Relaxed structures: In5As4Sb

Hydrostatic pressure was applied to In5As4Sb. The atoms and the lattice relaxed at each pressure.

In5As4Sb (R3m), relaxed in GAM (VASP):
{"group": "R3m", "cell": {"a": 4.514, "c": 55.243}, "sites": [["As", "3a", 0, 0, 0.0022], ["As", "3a", 0, 0, 0.1978], ["As", "3a", 0, 0, 0.4007], ["As", "3a", 0, 0, 0.7992], ["In", "3a", 0, 0, 0.0516], ["In", "3a", 0, 0, 0.2468], ["In", "3a", 0, 0, 0.45], ["In", "3a", 0, 0, 0.6529], ["In", "3a", 0, 0, 0.8485], ["Sb", "3a", 0, 0, 0.6002]]}

In5As4Sb (R3m), relaxed in optB88-vdW (VASP):
{"group": "R3m", "cell": {"a": 4.433, "c": 54.34}, "sites": [["As", "3a", 0, 0, 0.2009], ["As", "3a", 0, 0, 0.5993], ["As", "3a", 0, 0, 0.8024], ["As", "3a", 0, 0, 0.9977], ["In", "3a", 0, 0, 0.1516], ["In", "3a", 0, 0, 0.3469], ["In", "3a", 0, 0, 0.55], ["In", "3a", 0, 0, 0.7534], ["In", "3a", 0, 0, 0.9483], ["Sb", "3a", 0, 0, 0.3995]]}

In5As4Sb (R3m), relaxed in r2SCAN+D4+SOC (our DFT code):
{"group": "R3m", "cell": {"a": 4.367, "c": 53.539}, "sites": [["As", "3a", 0, 0, 0.2009], ["As", "3a", 0, 0, 0.5993], ["As", "3a", 0, 0, 0.8025], ["As", "3a", 0, 0, 0.9977], ["In", "3a", 0, 0, 0.1516], ["In", "3a", 0, 0, 0.3468], ["In", "3a", 0, 0, 0.55], ["In", "3a", 0, 0, 0.7535], ["In", "3a", 0, 0, 0.9483], ["Sb", "3a", 0, 0, 0.3995]]}

In5As4Sb (R3m), relaxed in r2SCAN0 (our DFT code):
{"group": "R3m", "cell": {"a": 4.348, "c": 53.334}, "sites": [["As", "3a", 0, 0, 0.2008], ["As", "3a", 0, 0, 0.5993], ["As", "3a", 0, 0, 0.8023], ["As", "3a", 0, 0, 0.9978], ["In", "3a", 0, 0, 0.1515], ["In", "3a", 0, 0, 0.3471], ["In", "3a", 0, 0, 0.55], ["In", "3a", 0, 0, 0.7532], ["In", "3a", 0, 0, 0.9485], ["Sb", "3a", 0, 0, 0.3996]]}

In5As4Sb (R3m), relaxed in vdW-DF-C09 (SIESTA):
{"group": "R3m", "cell": {"a": 4.4, "c": 53.889}, "sites": [["As", "3a", 0, 0, 0.0023], ["As", "3a", 0, 0, 0.1975], ["As", "3a", 0, 0, 0.4007], ["As", "3a", 0, 0, 0.7991], ["In", "3a", 0, 0, 0.0517], ["In", "3a", 0, 0, 0.2467], ["In", "3a", 0, 0, 0.45], ["In", "3a", 0, 0, 0.6531], ["In", "3a", 0, 0, 0.8485], ["Sb", "3a", 0, 0, 0.6005]]}

In5As4Sb (R3m), at 0.5 GPa, relaxed in r2SCAN (our DFT code):
{"group": "R3m", "cell": {"a": 4.371, "c": 53.575}, "sites": [["As", "3a", 0, 0, 0.2009], ["As", "3a", 0, 0, 0.5993], ["As", "3a", 0, 0, 0.8025], ["As", "3a", 0, 0, 0.9977], ["In", "3a", 0, 0, 0.1516], ["In", "3a", 0, 0, 0.3468], ["In", "3a", 0, 0, 0.55], ["In", "3a", 0, 0, 0.7534], ["In", "3a", 0, 0, 0.9483], ["Sb", "3a", 0, 0, 0.3995]]}

In5As4Sb (R3m), at 0.5 GPa, relaxed in PBEsol (our DFT code):
{"group": "R3m", "cell": {"a": 4.354, "c": 53.322}, "sites": [["As", "3a", 0, 0, 0.2009], ["As", "3a", 0, 0, 0.5993], ["As", "3a", 0, 0, 0.8025], ["As", "3a", 0, 0, 0.9977], ["In", "3a", 0, 0, 0.1515], ["In", "3a", 0, 0, 0.3468], ["In", "3a", 0, 0, 0.55], ["In", "3a", 0, 0, 0.7534], ["In", "3a", 0, 0, 0.9484], ["Sb", "3a", 0, 0, 0.3995]]}

In5As4Sb (R3m), at 0.5 GPa, relaxed in r2SCAN+D4+SOC (our DFT code):
{"group": "R3m", "cell": {"a": 4.354, "c": 53.386}, "sites": [["As", "3a", 0, 0, 0.2009], ["As", "3a", 0, 0, 0.5993], ["As", "3a", 0, 0, 0.8025], ["As", "3a", 0, 0, 0.9977], ["In", "3a", 0, 0, 0.1516], ["In", "3a", 0, 0, 0.3468], ["In", "3a", 0, 0, 0.55], ["In", "3a", 0, 0, 0.7535], ["In", "3a", 0, 0, 0.9483], ["Sb", "3a", 0, 0, 0.3995]]}

In5As4Sb (R3m), at 0.5 GPa, relaxed in HSE06 (our DFT code):
{"group": "R3m", "cell": {"a": 4.368, "c": 53.587}, "sites": [["As", "3a", 0, 0, 0.2008], ["As", "3a", 0, 0, 0.5993], ["As", "3a", 0, 0, 0.8024], ["As", "3a", 0, 0, 0.9978], ["In", "3a", 0, 0, 0.1515], ["In", "3a", 0, 0, 0.347], ["In", "3a", 0, 0, 0.55], ["In", "3a", 0, 0, 0.7533], ["In", "3a", 0, 0, 0.9484], ["Sb", "3a", 0, 0, 0.3995]]}

In5As4Sb (R3m), at 0.5 GPa, relaxed in r2SCAN0 (our DFT code):
{"group": "R3m", "cell": {"a": 4.336, "c": 53.197}, "sites": [["As", "3a", 0, 0, 0.2008], ["As", "3a", 0, 0, 0.5993], ["As", "3a", 0, 0, 0.8024], ["As", "3a", 0, 0, 0.9978], ["In", "3a", 0, 0, 0.1515], ["In", "3a", 0, 0, 0.347], ["In", "3a", 0, 0, 0.55], ["In", "3a", 0, 0, 0.7532], ["In", "3a", 0, 0, 0.9485], ["Sb", "3a", 0, 0, 0.3996]]}

In5As4Sb (R3m), at 0.5 GPa, relaxed in vdW-DF-C09 (SIESTA):
{"group": "R3m", "cell": {"a": 4.386, "c": 53.721}, "sites": [["As", "3a", 0, 0, 0.2009], ["As", "3a", 0, 0, 0.5993], ["As", "3a", 0, 0, 0.8025], ["As", "3a", 0, 0, 0.9977], ["In", "3a", 0, 0, 0.1515], ["In", "3a", 0, 0, 0.3469], ["In", "3a", 0, 0, 0.55], ["In", "3a", 0, 0, 0.7533], ["In", "3a", 0, 0, 0.9483], ["Sb", "3a", 0, 0, 0.3995]]}

In5As4Sb (R3m), at 1 GPa, relaxed in r2SCAN (our DFT code):
{"group": "R3m", "cell": {"a": 4.358, "c": 53.424}, "sites": [["As", "3a", 0, 0, 0.2009], ["As", "3a", 0, 0, 0.5993], ["As", "3a", 0, 0, 0.8025], ["As", "3a", 0, 0, 0.9977], ["In", "3a", 0, 0, 0.1516], ["In", "3a", 0, 0, 0.3468], ["In", "3a", 0, 0, 0.55], ["In", "3a", 0, 0, 0.7535], ["In", "3a", 0, 0, 0.9483], ["Sb", "3a", 0, 0, 0.3995]]}

In5As4Sb (R3m), at 1 GPa, relaxed in PBEsol (our DFT code):
{"group": "R3m", "cell": {"a": 4.34, "c": 53.167}, "sites": [["As", "3a", 0, 0, 0.0023], ["As", "3a", 0, 0, 0.1975], ["As", "3a", 0, 0, 0.4007], ["As", "3a", 0, 0, 0.7991], ["In", "3a", 0, 0, 0.0517], ["In", "3a", 0, 0, 0.2466], ["In", "3a", 0, 0, 0.45], ["In", "3a", 0, 0, 0.6532], ["In", "3a", 0, 0, 0.8485], ["Sb", "3a", 0, 0, 0.6006]]}

In5As4Sb (R3m), at 1 GPa, relaxed in r2SCAN+D4+SOC (our DFT code):
{"group": "R3m", "cell": {"a": 4.342, "c": 53.242}, "sites": [["As", "3a", 0, 0, 0.0023], ["As", "3a", 0, 0, 0.1975], ["As", "3a", 0, 0, 0.4007], ["As", "3a", 0, 0, 0.7991], ["In", "3a", 0, 0, 0.0517], ["In", "3a", 0, 0, 0.2465], ["In", "3a", 0, 0, 0.45], ["In", "3a", 0, 0, 0.6532], ["In", "3a", 0, 0, 0.8484], ["Sb", "3a", 0, 0, 0.6006]]}

In5As4Sb (R3m), at 1 GPa, relaxed in HSE06 (our DFT code):
{"group": "R3m", "cell": {"a": 4.355, "c": 53.436}, "sites": [["As", "3a", 0, 0, 0.0022], ["As", "3a", 0, 0, 0.1976], ["As", "3a", 0, 0, 0.4007], ["As", "3a", 0, 0, 0.7992], ["In", "3a", 0, 0, 0.0516], ["In", "3a", 0, 0, 0.2467], ["In", "3a", 0, 0, 0.45], ["In", "3a", 0, 0, 0.653], ["In", "3a", 0, 0, 0.8485], ["Sb", "3a", 0, 0, 0.6005]]}

In5As4Sb (R3m), at 1 GPa, relaxed in r2SCAN0 (our DFT code):
{"group": "R3m", "cell": {"a": 4.325, "c": 53.054}, "sites": [["As", "3a", 0, 0, 0.0022], ["As", "3a", 0, 0, 0.1976], ["As", "3a", 0, 0, 0.4007], ["As", "3a", 0, 0, 0.7992], ["In", "3a", 0, 0, 0.0515], ["In", "3a", 0, 0, 0.2468], ["In", "3a", 0, 0, 0.45], ["In", "3a", 0, 0, 0.6529], ["In", "3a", 0, 0, 0.8485], ["Sb", "3a", 0, 0, 0.6005]]}

In5As4Sb (R3m), at 1 GPa, relaxed in vdW-DF-C09 (SIESTA):
{"group": "R3m", "cell": {"a": 4.372, "c": 53.563}, "sites": [["As", "3a", 0, 0, 0.0023], ["As", "3a", 0, 0, 0.1975], ["As", "3a", 0, 0, 0.4007], ["As", "3a", 0, 0, 0.7991], ["In", "3a", 0, 0, 0.0517], ["In", "3a", 0, 0, 0.2466], ["In", "3a", 0, 0, 0.45], ["In", "3a", 0, 0, 0.6531], ["In", "3a", 0, 0, 0.8485], ["Sb", "3a", 0, 0, 0.6006]]}

In5As4Sb (R3m), at 1.5 GPa, relaxed in r2SCAN (our DFT code):
{"group": "R3m", "cell": {"a": 4.346, "c": 53.271}, "sites": [["As", "3a", 0, 0, 0.0023], ["As", "3a", 0, 0, 0.1975], ["As", "3a", 0, 0, 0.4007], ["As", "3a", 0, 0, 0.7991], ["In", "3a", 0, 0, 0.0517], ["In", "3a", 0, 0, 0.2465], ["In", "3a", 0, 0, 0.45], ["In", "3a", 0, 0, 0.6532], ["In", "3a", 0, 0, 0.8484], ["Sb", "3a", 0, 0, 0.6006]]}

In5As4Sb (R3m), at 1.5 GPa, relaxed in PBEsol (our DFT code):
{"group": "R3m", "cell": {"a": 4.328, "c": 53.018}, "sites": [["As", "3a", 0, 0, 0.0023], ["As", "3a", 0, 0, 0.1975], ["As", "3a", 0, 0, 0.4007], ["As", "3a", 0, 0, 0.7991], ["In", "3a", 0, 0, 0.0517], ["In", "3a", 0, 0, 0.2466], ["In", "3a", 0, 0, 0.45], ["In", "3a", 0, 0, 0.6532], ["In", "3a", 0, 0, 0.8484], ["Sb", "3a", 0, 0, 0.6006]]}

In5As4Sb (R3m), at 1.5 GPa, relaxed in r2SCAN+D4+SOC (our DFT code):
{"group": "R3m", "cell": {"a": 4.33, "c": 53.102}, "sites": [["As", "3a", 0, 0, 0.0023], ["As", "3a", 0, 0, 0.1974], ["As", "3a", 0, 0, 0.4007], ["As", "3a", 0, 0, 0.7991], ["In", "3a", 0, 0, 0.0517], ["In", "3a", 0, 0, 0.2465], ["In", "3a", 0, 0, 0.45], ["In", "3a", 0, 0, 0.6532], ["In", "3a", 0, 0, 0.8484], ["Sb", "3a", 0, 0, 0.6006]]}

In5As4Sb (R3m), at 1.5 GPa, relaxed in HSE06 (our DFT code):
{"group": "R3m", "cell": {"a": 4.343, "c": 53.291}, "sites": [["As", "3a", 0, 0, 0.0022], ["As", "3a", 0, 0, 0.1976], ["As", "3a", 0, 0, 0.4007], ["As", "3a", 0, 0, 0.7992], ["In", "3a", 0, 0, 0.0516], ["In", "3a", 0, 0, 0.2467], ["In", "3a", 0, 0, 0.45], ["In", "3a", 0, 0, 0.6531], ["In", "3a", 0, 0, 0.8485], ["Sb", "3a", 0, 0, 0.6005]]}

In5As4Sb (R3m), at 1.5 GPa, relaxed in r2SCAN0 (our DFT code):
{"group": "R3m", "cell": {"a": 4.314, "c": 52.922}, "sites": [["As", "3a", 0, 0, 0.0022], ["As", "3a", 0, 0, 0.1976], ["As", "3a", 0, 0, 0.4007], ["As", "3a", 0, 0, 0.7992], ["In", "3a", 0, 0, 0.0515], ["In", "3a", 0, 0, 0.2468], ["In", "3a", 0, 0, 0.45], ["In", "3a", 0, 0, 0.6529], ["In", "3a", 0, 0, 0.8485], ["Sb", "3a", 0, 0, 0.6005]]}

In5As4Sb (R3m), at 1.5 GPa, relaxed in vdW-DF-C09 (SIESTA):
{"group": "R3m", "cell": {"a": 4.36, "c": 53.411}, "sites": [["As", "3a", 0, 0, 0.0023], ["As", "3a", 0, 0, 0.1975], ["As", "3a", 0, 0, 0.4007], ["As", "3a", 0, 0, 0.7991], ["In", "3a", 0, 0, 0.0517], ["In", "3a", 0, 0, 0.2466], ["In", "3a", 0, 0, 0.45], ["In", "3a", 0, 0, 0.6531], ["In", "3a", 0, 0, 0.8485], ["Sb", "3a", 0, 0, 0.6006]]}

In5As4Sb (R3m), at 2 GPa, relaxed in r2SCAN (our DFT code):
{"group": "R3m", "cell": {"a": 4.335, "c": 53.117}, "sites": [["As", "3a", 0, 0, 0.0023], ["As", "3a", 0, 0, 0.1975], ["As", "3a", 0, 0, 0.4007], ["As", "3a", 0, 0, 0.7991], ["In", "3a", 0, 0, 0.0517], ["In", "3a", 0, 0, 0.2466], ["In", "3a", 0, 0, 0.45], ["In", "3a", 0, 0, 0.6532], ["In", "3a", 0, 0, 0.8484], ["Sb", "3a", 0, 0, 0.6006]]}

In5As4Sb (R3m), at 2 GPa, relaxed in PBEsol (our DFT code):
{"group": "R3m", "cell": {"a": 4.316, "c": 52.875}, "sites": [["As", "3a", 0, 0, 0.2009], ["As", "3a", 0, 0, 0.5993], ["As", "3a", 0, 0, 0.8025], ["As", "3a", 0, 0, 0.9977], ["In", "3a", 0, 0, 0.1516], ["In", "3a", 0, 0, 0.3468], ["In", "3a", 0, 0, 0.55], ["In", "3a", 0, 0, 0.7535], ["In", "3a", 0, 0, 0.9483], ["Sb", "3a", 0, 0, 0.3994]]}

In5As4Sb (R3m), at 2 GPa, relaxed in GAM (VASP):
{"group": "R3m", "cell": {"a": 4.441, "c": 54.399}, "sites": [["As", "3a", 0, 0, 0.0022], ["As", "3a", 0, 0, 0.1977], ["As", "3a", 0, 0, 0.4007], ["As", "3a", 0, 0, 0.7992], ["In", "3a", 0, 0, 0.0516], ["In", "3a", 0, 0, 0.2467], ["In", "3a", 0, 0, 0.45], ["In", "3a", 0, 0, 0.653], ["In", "3a", 0, 0, 0.8485], ["Sb", "3a", 0, 0, 0.6003]]}

In5As4Sb (R3m), at 2 GPa, relaxed in optB88-vdW (VASP):
{"group": "R3m", "cell": {"a": 4.375, "c": 53.61}, "sites": [["As", "3a", 0, 0, 0.2009], ["As", "3a", 0, 0, 0.5993], ["As", "3a", 0, 0, 0.8025], ["As", "3a", 0, 0, 0.9977], ["In", "3a", 0, 0, 0.1516], ["In", "3a", 0, 0, 0.3469], ["In", "3a", 0, 0, 0.55], ["In", "3a", 0, 0, 0.7534], ["In", "3a", 0, 0, 0.9483], ["Sb", "3a", 0, 0, 0.3994]]}

In5As4Sb (R3m), at 2 GPa, relaxed in r2SCAN+D4+SOC (our DFT code):
{"group": "R3m", "cell": {"a": 4.318, "c": 52.964}, "sites": [["As", "3a", 0, 0, 0.0023], ["As", "3a", 0, 0, 0.1974], ["As", "3a", 0, 0, 0.4007], ["As", "3a", 0, 0, 0.7991], ["In", "3a", 0, 0, 0.0517], ["In", "3a", 0, 0, 0.2465], ["In", "3a", 0, 0, 0.45], ["In", "3a", 0, 0, 0.6532], ["In", "3a", 0, 0, 0.8484], ["Sb", "3a", 0, 0, 0.6006]]}

In5As4Sb (R3m), at 2 GPa, relaxed in HSE06 (our DFT code):
{"group": "R3m", "cell": {"a": 4.331, "c": 53.15}, "sites": [["As", "3a", 0, 0, 0.2009], ["As", "3a", 0, 0, 0.5993], ["As", "3a", 0, 0, 0.8024], ["As", "3a", 0, 0, 0.9978], ["In", "3a", 0, 0, 0.1515], ["In", "3a", 0, 0, 0.3469], ["In", "3a", 0, 0, 0.55], ["In", "3a", 0, 0, 0.7534], ["In", "3a", 0, 0, 0.9484], ["Sb", "3a", 0, 0, 0.3994]]}

In5As4Sb (R3m), at 2 GPa, relaxed in r2SCAN0 (our DFT code):
{"group": "R3m", "cell": {"a": 4.304, "c": 52.793}, "sites": [["As", "3a", 0, 0, 0.0022], ["As", "3a", 0, 0, 0.1976], ["As", "3a", 0, 0, 0.4007], ["As", "3a", 0, 0, 0.7992], ["In", "3a", 0, 0, 0.0515], ["In", "3a", 0, 0, 0.2468], ["In", "3a", 0, 0, 0.45], ["In", "3a", 0, 0, 0.653], ["In", "3a", 0, 0, 0.8485], ["Sb", "3a", 0, 0, 0.6005]]}

In5As4Sb (R3m), at 2 GPa, relaxed in vdW-DF-C09 (SIESTA):
{"group": "R3m", "cell": {"a": 4.348, "c": 53.265}, "sites": [["As", "3a", 0, 0, 0.2009], ["As", "3a", 0, 0, 0.5993], ["As", "3a", 0, 0, 0.8025], ["As", "3a", 0, 0, 0.9978], ["In", "3a", 0, 0, 0.1515], ["In", "3a", 0, 0, 0.3469], ["In", "3a", 0, 0, 0.55], ["In", "3a", 0, 0, 0.7534], ["In", "3a", 0, 0, 0.9483], ["Sb", "3a", 0, 0, 0.3994]]}
